Relaxed structures: Ru3IrO8

Shear strain was applied to Ru3IrO8 between [100] and [001]. The strain is the decrease of the right angle between them, in hundredths of a radian. Indices refer to the conventional cell of the ordered crystal (P2/m). On the tetragonal axes of the simpler crystal in which Ru and Ir aren't told apart, [001] is of the type <100> and [100] is of the type <100>. Only the atoms relaxed in the strained cells.

Ru3IrO8 (P2/m), relaxed in PBE (VASP):
{"group": "P2/m", "cell": {"a": 4.523, "b": 3.144, "c": 9.052, "beta": 90.02}, "sites": [["Ir", "1c", 0, 0, 0.5], ["O", "2m", 0.3072, 0, 0.1524], ["O", "2m", 0.3072, 0, 0.6549], ["O", "2n", 0.1943, 0.5, 0.9033], ["O", "2n", 0.1944, 0.5, 0.4024], ["Ru", "1a", 0, 0, 0], ["Ru", "2n", 0.497, 0.5, 0.7523]]}

Ru3IrO8 (P2/m), +1.5% shear strain between [100] and [001], relaxed in PBE (VASP):
{"group": "P2/m", "cell": {"a": 4.523, "b": 3.144, "c": 9.052, "beta": 90.84}, "sites": [["Ir", "1c", 0, 0, 0.5], ["O", "2m", 0.3069, 0, 0.8477], ["O", "2m", 0.307, 0, 0.3453], ["O", "2n", 0.194, 0.5, 0.0966], ["O", "2n", 0.1942, 0.5, 0.5975], ["Ru", "1a", 0, 0, 0], ["Ru", "2n", 0.4972, 0.5, 0.2478]]}

Ru3IrO8 (P2/m), +3% shear strain between [100] and [001], relaxed in PBE (VASP):
{"group": "P2/m", "cell": {"a": 4.524, "b": 3.144, "c": 9.053, "beta": 91.7}, "sites": [["Ir", "1c", 0, 0, 0.5], ["O", "2m", 0.3066, 0, 0.8478], ["O", "2m", 0.3068, 0, 0.3456], ["O", "2n", 0.1937, 0.5, 0.0964], ["O", "2n", 0.1939, 0.5, 0.5975], ["Ru", "1a", 0, 0, 0], ["Ru", "2n", 0.4973, 0.5, 0.2478]]}

Ru3IrO8 (P2/m), +4.5% shear strain between [100] and [001], relaxed in PBE (VASP):
{"group": "P2/m", "cell": {"a": 4.524, "b": 3.144, "c": 9.054, "beta": 92.56}, "sites": [["Ir", "1c", 0, 0, 0.5], ["O", "2m", 0.3064, 0, 0.8479], ["O", "2m", 0.3066, 0, 0.3457], ["O", "2n", 0.1931, 0.5, 0.0962], ["O", "2n", 0.1936, 0.5, 0.5974], ["Ru", "1a", 0, 0, 0], ["Ru", "2n", 0.4974, 0.5, 0.2479]]}
